Relaxed structures: FeNi2O4

In FeNi2O4, every Fe atom was replaced by Mn or Co. Each began in the structure of FeNi2O4, and the atoms and the lattice relaxed within its symmetry.

FeNi2O4 (Fd-3m), relaxed in PBE (GPAW) (doubtful):
{"group": "Fd-3m", "origin": 2, "cell": {"a": 8.122}, "sites": [["Fe", "8b", 0.125, 0.125, 0.625], ["Ni", "16c", 0, 0, 0], ["O", "32e", 0.0046, 0.0046, 0.2454]]}
